Relaxed structures: Mn2FePtNi4Pd4

In Mn2FePtNi4Pd4, every Mn atom was replaced by Ti, V or Co. Each began in the structure of Mn2FePtNi4Pd4, and the atoms and the lattice relaxed within its symmetry.

Mn2FePtNi4Pd4 (P1), spin-polarized, relaxed in PBEsol:
12
Lattice="0.0031 -2.6209 4.5744 0.0126 2.6357 4.583 -6.3933 -0.0117 -0.0127" pbc="T T T"
Pt -2.118 -0.004 1.517
Ni -6.383 -1.324 2.302
Mn -4.301 -0.044 3.064
Pd -2.12 -1.316 3.81
Pd -2.112 1.317 3.816
Fe -6.322 -2.562 4.528
Ni -6.359 -0.039 4.555
Ni -4.28 -1.327 5.305
Pd -4.34 1.289 5.347
Mn -2.126 0.004 6.1
Pd -6.307 -1.285 6.841
Ni -4.292 0.03 7.648

Mn2FePtNi4Pd4 (P1), spin-polarized, relaxed in HSE06:
12
Lattice="-0.058 -2.746 4.7314 0.0091 2.6727 4.6888 -6.5702 -0.0816 0.0328" pbc="T T T"
Pt -2.181 -0.047 1.566
Ni -6.574 -1.46 2.444
Mn -4.381 -0.077 3.15
Pd -2.215 -1.418 3.947
Pd -2.174 1.297 3.924
Fe -0.062 -2.741 4.733
Ni -6.566 -0.137 4.733
Ni -4.446 -1.458 5.491
Pd -4.482 1.248 5.505
Mn -2.251 -0.08 6.293
Pd -6.55 -1.466 7.088
Ni -4.469 -0.09 7.918

Co2FePtNi4Pd4 (P1), spin-polarized, relaxed in PBEsol:
12
Lattice="0.003 -2.5992 4.5396 0.0176 2.6072 4.5442 -6.3331 -0.0179 -0.0161" pbc="T T T"
Pt -2.112 -0.001 1.51
Ni -6.326 -1.319 2.281
Co -4.289 -0.071 3.047
Pd -2.111 -1.3 3.777
Pd -2.102 1.301 3.778
Fe -6.271 -2.56 4.496
Ni -6.3 -0.05 4.516
Ni -4.22 -1.307 5.262
Pd -4.289 1.261 5.305
Co -2.07 0.005 6.047
Pd -6.236 -1.287 6.784
Ni -4.229 0.026 7.567

Co2FePtNi4Pd4 (P1), spin-polarized, relaxed in HSE06:
12
Lattice="-0.0421 -2.7205 4.6979 0.0327 2.6396 4.6512 -6.5216 -0.0907 0.0051" pbc="T T T"
Pt -2.175 -0.052 1.557
Ni -6.518 -1.465 2.398
Co -4.364 -0.1 3.127
Pd -2.194 -1.391 3.912
Pd -2.152 1.283 3.877
Fe 0.032 2.632 4.643
Ni -6.496 -0.151 4.677
Ni -4.374 -1.44 5.438
Pd -4.412 1.226 5.451
Co -2.199 -0.079 6.235
Pd -6.47 -1.476 6.998
Ni -4.384 -0.106 7.818

Ti2FePtNi4Pd4 (P1), held on the lattice of Mn2FePtNi4Pd4, spin-polarized, relaxed in PBEsol:
12
Lattice="0.0032 -2.6208 4.5746 0.0128 2.6356 4.5831 -6.3933 -0.0118 -0.013" pbc="T T T"
Pt -2.119 -0.007 1.524
Ni -6.386 -1.333 2.3
Ti -4.288 -0.055 3.064
Pd -2.121 -1.32 3.815
Pd -2.108 1.314 3.821
Fe -6.309 -2.538 4.514
Ni -6.366 -0.042 4.57
Ni -4.268 -1.311 5.305
Pd -4.342 1.295 5.337
Ti -2.175 -0.001 6.108
Pd -6.3 -1.299 6.85
Ni -4.277 0.035 7.627
